Relaxed structures: FeSn2

In FeSn2, the spins of the Fe atoms were started parallel, alternating in sign from one plane of Fe to the next, or absent. The atoms, the lattice and the sizes of the moments relaxed in each state.

FeSn2 (I4/mcm), spins ferromagnetic, relaxed in PBEsol (VASP):
{"group": "I4/mcm", "cell": {"a": 6.434, "c": 5.253}, "sites": [["Fe", "4a", 0, 0, 0.25], ["Sn", "8h", 0.1627, 0.3373, 0.5]]}

FeSn2 (I4/mcm), spins alternating (001) planes, relaxed in PBEsol (VASP):
{"group": "I4/mcm", "cell": {"a": 6.295, "c": 5.381}, "sites": [["Fe", "4a", 0, 0, 0.25], ["Sn", "8h", 0.1664, 0.3336, 0.5]]}

FeSn2 (I4/mcm), spins alternating (100) planes, relaxed in PBEsol (VASP):
{"group": "I4/mcm", "cell": {"a": 6.439, "c": 5.256}, "sites": [["Fe", "4a", 0, 0, 0.25], ["Sn", "8h", 0.1622, 0.3378, 0.5]]}

FeSn2 (started in I4/mcm), spins alternating (110) planes, relaxed in PBEsol (VASP):
{"group": "Fmmm", "cell": {"a": 5.25, "b": 9.096, "c": 9.114}, "sites": [["Fe", "8f", 0.25, 0.25, 0.25], ["Sn", "8h", 0, 0.1626, 0.5], ["Sn", "8i", 0, 0, 0.1625]]}

FeSn2 (I4/mcm), no spin, relaxed in PBEsol (VASP):
{"group": "I4/mcm", "cell": {"a": 6.299, "c": 5.376}, "sites": [["Fe", "4a", 0, 0, 0.25], ["Sn", "8h", 0.1659, 0.3341, 0]]}
